Relaxed structures: Ca2SnTe3

In Ca2SnTe3, a fraction x of the Sn atoms was replaced by Pb. Every composition used one cell of 12 atoms with 2 of these sites, and the atoms and the lattice relaxed.

Ca2SnTe3 (C2/m), relaxed in HSE06 (our DFT code):
{"group": "C2/m", "cell": {"a": 7.81, "b": 13.605, "c": 4.518, "beta": 125.33}, "sites": [["Ca", "4g", 0, 0.3342, 0], ["Sn", "2a", 0, 0, 0], ["Te", "2d", 0, 0.5, 0.5], ["Te", "4h", 0, 0.1669, 0.5]]}

Ca2SnTe3 (C2/m), relaxed in optPBE-vdW (VASP):
{"group": "C2/m", "cell": {"a": 7.871, "b": 13.705, "c": 4.548, "beta": 125.28}, "sites": [["Ca", "4g", 0, 0.3346, 0], ["Sn", "2a", 0, 0, 0], ["Te", "2d", 0, 0.5, 0.5], ["Te", "4h", 0, 0.169, 0.5]]}

Ca4SnPbTe6 (C2/m), relaxed in PBEsol (our DFT code):
{"group": "C2/m", "cell": {"a": 7.745, "b": 13.484, "c": 7.746, "beta": 109.48}, "sites": [["Ca", "4g", 0, 0.3337, 0], ["Ca", "4h", 0, 0.1646, 0.5], ["Pb", "2a", 0, 0, 0], ["Sn", "2d", 0, 0.5, 0.5], ["Te", "4i", 0.2461, 0.5, 0.2521], ["Te", "8j", 0.2465, 0.331, 0.747]]}

Ca4SnPbTe6 (C2/m), relaxed in r2SCAN (our DFT code):
{"group": "C2/m", "cell": {"a": 7.852, "b": 13.662, "c": 7.852, "beta": 109.44}, "sites": [["Ca", "4g", 0, 0.3339, 0], ["Ca", "4h", 0, 0.1649, 0.5], ["Pb", "2a", 0, 0, 0], ["Sn", "2d", 0, 0.5, 0.5], ["Te", "4i", 0.2466, 0.5, 0.2523], ["Te", "8j", 0.2468, 0.3309, 0.7474]]}

Ca4SnPbTe6 (C2/m), relaxed in optPBE-vdW (VASP):
{"group": "C2/m", "cell": {"a": 7.901, "b": 13.743, "c": 7.902, "beta": 109.49}, "sites": [["Ca", "4g", 0, 0.3342, 0], ["Ca", "4h", 0, 0.1645, 0.5], ["Pb", "2a", 0, 0, 0], ["Sn", "2d", 0, 0.5, 0.5], ["Te", "4i", 0.2469, 0.5, 0.252], ["Te", "8j", 0.2472, 0.3294, 0.7477]]}

Ca4SnPbTe6 (C2/m), relaxed in LDA (CP2K):
{"group": "C2/m", "cell": {"a": 7.668, "b": 13.348, "c": 7.669, "beta": 109.45}, "sites": [["Ca", "4g", 0, 0.334, 0], ["Ca", "4h", 0, 0.1648, 0.5], ["Pb", "2a", 0, 0, 0], ["Sn", "2d", 0, 0.5, 0.5], ["Te", "4i", 0.2472, 0.5, 0.2516], ["Te", "8j", 0.2475, 0.331, 0.7479]]}

Ca2PbTe3 (Immm), relaxed in HSE06 (our DFT code):
{"group": "Immm", "cell": {"a": 4.547, "b": 6.432, "c": 13.688}, "sites": [["Ca", "4i", 0, 0, 0.3347], ["Pb", "2a", 0, 0, 0], ["Te", "2d", 0, 0.5, 0], ["Te", "4j", 0, 0.5, 0.3296]]}

Ca2PbTe3 (started in Immm), relaxed in PBEsol (our DFT code):
{"group": "C2/m", "cell": {"a": 7.778, "b": 13.523, "c": 4.487, "beta": 125.22}, "sites": [["Ca", "4g", 0, 0.3348, 0], ["Pb", "2a", 0, 0, 0], ["Te", "2d", 0, 0.5, 0.5], ["Te", "4h", 0, 0.1708, 0.5]]}

Ca2PbTe3 (Immm), relaxed in r2SCAN (our DFT code):
{"group": "Immm", "cell": {"a": 4.551, "b": 6.441, "c": 13.703}, "sites": [["Ca", "4i", 0, 0, 0.3347], ["Pb", "2a", 0, 0, 0], ["Te", "2d", 0, 0.5, 0], ["Te", "4j", 0, 0.5, 0.3291]]}

Ca2PbTe3 (Immm), relaxed in optPBE-vdW (VASP):
{"group": "Immm", "cell": {"a": 4.574, "b": 6.481, "c": 13.781}, "sites": [["Ca", "4i", 0, 0, 0.3351], ["Pb", "2a", 0, 0, 0], ["Te", "2d", 0, 0.5, 0], ["Te", "4j", 0, 0.5, 0.3279]]}

Ca2PbTe3 (started in Immm), relaxed in LDA (CP2K):
{"group": "C2/m", "cell": {"a": 7.689, "b": 13.373, "c": 4.437, "beta": 125.24}, "sites": [["Ca", "4g", 0, 0.3349, 0], ["Pb", "2a", 0, 0, 0], ["Te", "2d", 0, 0.5, 0.5], ["Te", "4h", 0, 0.1703, 0.5]]}
